Relaxed structures: Sr2HfZrO6

In Sr2HfZrO6, every Sr atom was replaced by Ba or Pb. Each began in the structure of Sr2HfZrO6, and the atoms and the lattice relaxed within its symmetry.

Ba2HfZrO6 (P4/mmm), held on the lattice of Sr2HfZrO6, relaxed in PBEsol (Quantum ESPRESSO):
{"group": "P4/mmm", "cell": {"a": 4.118, "c": 8.237}, "sites": [["Ba", "2g", 0, 0, 0.2503], ["Hf", "1d", 0.5, 0.5, 0.5], ["O", "2e", 0, 0.5, 0.5], ["O", "2f", 0, 0.5, 0], ["O", "2h", 0.5, 0.5, 0.251], ["Zr", "1c", 0.5, 0.5, 0]]}
